Monoclinic Zn5CdS5Se from first principles

This crystal was built from Zn6S5Se (C222; itself made from ZnS by substitution) by replacing 16.7% of the Zn by Cd in an ordered pattern.

Method
We optimised the atoms and lattice with plane-wave HSE06, keeping the symmetry. For comparison we relaxed it with r2SCAN and the machine-learned potential PET-OMAD-S.

Computing times, on virtual CPUs of a shared AMD EPYC server
Method | k-points | One run
HSE06 | 3×3×3 | 75 s on 2 CPUs
r2SCAN | 5×5×4 | 2.6 min on 1 CPU
r2SCAN+D3(BJ)-ATM | 5×5×4 | 1.8 min on 1 CPU
PET-OMAD-S | n/a | under 1 s on 1 CPU
One run is the wall time to compute the 12-atom cell from scratch, at fixed geometry with those k-points, plus any analysis of its bands, orbitals and charges, which differs between methods. Semilocal runs correct the energies, forces and stresses of HSE06 for a coarse k-mesh, and a single run's time leaves them out.

The formation energy's elemental references include the S8 molecule. The HSE06 k-mesh is coarse, which can put its gap about 0.05 eV off.

Structure
data_Zn5CdS5Se
_symmetry_space_group_name_H-M 'P2'
_symmetry_Int_Tables_number 3
_cell_length_a 5.549
_cell_length_b 5.548
_cell_length_c 8.761
_cell_angle_alpha 90
_cell_angle_beta 108.41
_cell_angle_gamma 90
loop_
_atom_site_label
_atom_site_fract_x
_atom_site_fract_y
_atom_site_fract_z
S1 0.5 0.5035 0
S2 0.1755 0.4864 0.3268
S3 0.6499 0.0136 0.3248
Cd1 0 0.7535 0.5
Zn1 0.3411 0.7423 0.1691
Zn2 0.5 0.2472 0.5
Zn3 0.8266 0.2577 0.1659
Se1 0 0.996 0

Stability
At 0 K, PBEsol in a DFT program finds no imaginary vibration at the zone centre. Its HSE06 energy of mixing from Zn6S5Se and Cd6S5Se in the C222 structure is +9 meV/atom.

Properties
Property | Method and value
Band gap (eV) | HSE06 gives 2.80, r2SCAN gives 2.23
Formation energy (eV/atom) | HSE06 gives −0.915, r2SCAN gives −0.932, PET-OMAD-S gives −0.761
Volume per atom (Å³) | HSE06 gives 21.33, r2SCAN gives 20.97, PET-OMAD-S gives 20.57
Bulk modulus (GPa) | HSE06 gives 70, r2SCAN gives 73, PET-OMAD-S gives 71
Harmonic-mean electron mass (m_e) | r2SCAN gives 0.177
Harmonic-mean hole mass (m_e) | r2SCAN gives 0.38

In HSE06 the gap is direct.